Trigonal Ti5Nb2C3N4 from first principles

The starting structure is that of TiN (Fm-3m), with 2/7 of the Ti replaced by Nb and 3/7 of the N replaced by C in one ordered arrangement.

Method
The geometry is from PBE (VASP, 520 eV cutoff) under symmetry constraints. Values from the machine-learned potential MACE-MPA-0 follow a separate relaxation.

Computing times, on virtual CPUs of a shared server
Method | k-points | One run
PBE (VASP) | 12×12×12 | 6.1 min on 8 CPUs
LAK (VASP) | 12×12×12 | 9.4 min on 16 CPUs
MACE-MPA-0 | n/a | under 1 s on 1 CPU
One run is the wall time to compute the 14-atom cell from scratch, at fixed geometry with those k-points, plus any analysis of its bands, orbitals and charges, which differs between methods.

The density of states is a broadened average over interpolated bands, and can be 20% or more from the value at the Fermi level itself. The formation energy's elemental references include diamond-cubic C.

Structure
data_Ti5Nb2C3N4
_symmetry_space_group_name_H-M 'R3m'
_symmetry_Int_Tables_number 160
_cell_length_a 3.06
_cell_length_b 3.06
_cell_length_c 52.794
_cell_angle_alpha 90
_cell_angle_beta 90
_cell_angle_gamma 120
loop_
_atom_site_label
_atom_site_fract_x
_atom_site_fract_y
_atom_site_fract_z
C1 0 0 0.0695
C2 0 0 0.784
C3 0 0 0.6429
N1 0 0 0.3565
N2 0 0 0.5006
N3 0 0 0.2175
N4 0 0 0.9291
Ti1 0 0 0.9993
Ti2 0 0 0.7137
Ti3 0 0 0.4271
Ti4 0 0 0.5728
Ti5 0 0 0.2866
Nb1 0 0 0.1412
Nb2 0 0 0.8592

Properties
Method | Formation energy (eV/atom) | Bulk modulus (GPa) | Density of states within 0.4 eV of E_F (states/eV per atom)
PBE | −1.221 | n/a | 0.35
MACE-MPA-0 | −1.215 | 290 | n/a

Stability
At 0 K, MACE-MPA-0 finds no imaginary vibration in a supercell of 56 atoms.